Relaxed structures: Na2ClBr

Films of Na2ClBr were cut with (10-10) or (11-20) faces. Each has the bulk's composition, and bare surfaces. Indices refer to the conventional cell of the ordered crystal (R-3m). On the cubic axes of the simpler crystal in which Cl and Br aren't told apart, (10-10) is of the type {211} and (11-20) is of the type {110}. The in-plane lattice was held at the bulk's, and all atoms relaxed.

The (10-10) surface of Na2ClBr (R-3m), 10.8 Å film, relaxed in PBE (GPAW):
36
Lattice="20.3087 0 0 0 4.1416 0 0 0 22.5645" pbc="T T F"
Br 3.017 2.071 6.399
Cl 13.444 2.071 6.659
Na 7.954 2.071 6.892
Na 18.645 2.071 6.862
Na 12.199 0 7.641
Br 17.029 0 7.554
Cl 6.625 0 7.74
Na 1.815 0 7.807
Na 4.816 2.071 8.655
Br 10.082 2.071 8.651
Na 15.096 2.071 8.728
Cl 0.015 2.071 8.908
Na 8.28 0 10.109
Cl 13.568 0 10.146
Na 18.68 0 10.127
Br 3.368 0 10.24
Na 11.955 2.071 11.155
Cl 6.77 2.071 11.282
Br 16.924 2.071 11.282
Na 1.584 2.071 11.41
Br 10.171 0 12.325
Na 15.167 0 12.437
Cl 20.28 0 12.418
Na 5.259 0 12.455
Cl 13.524 2.071 13.657
Na 18.752 2.071 13.836
Br 3.457 2.071 13.913
Na 8.723 2.071 13.91
Cl 6.914 0 14.825
Na 11.724 0 14.757
Na 1.34 0 14.924
Br 16.819 0 15.011
Na 5.586 2.071 15.672
Na 15.203 2.071 15.702
Cl 0.095 2.071 15.905
Br 10.522 2.071 16.165

The (11-20) surface of Na2ClBr (R-3m), 10.4 Å film, relaxed in PBE (GPAW):
20
Lattice="7.1795 0 0 -2.3891 6.7639 0 0 0 21.2831" pbc="T T F"
Br 3.59 0 6.365
Cl -1.195 3.382 6.603
Na 1.087 1.711 6.696
Na 3.704 5.053 6.696
Na 4.841 1.69 8.465
Na -0.051 5.074 8.465
Cl 0 0 8.555
Br 2.395 3.382 8.578
Br 3.59 0 10.642
Na 1.076 1.674 10.642
Cl -1.195 3.382 10.642
Na 3.714 5.09 10.642
Cl 0 0 12.728
Br 2.395 3.382 12.705
Na 4.841 1.69 12.818
Na -0.051 5.074 12.818
Na 1.087 1.711 14.587
Na 3.704 5.053 14.587
Cl -1.195 3.382 14.68
Br 3.59 0 14.918
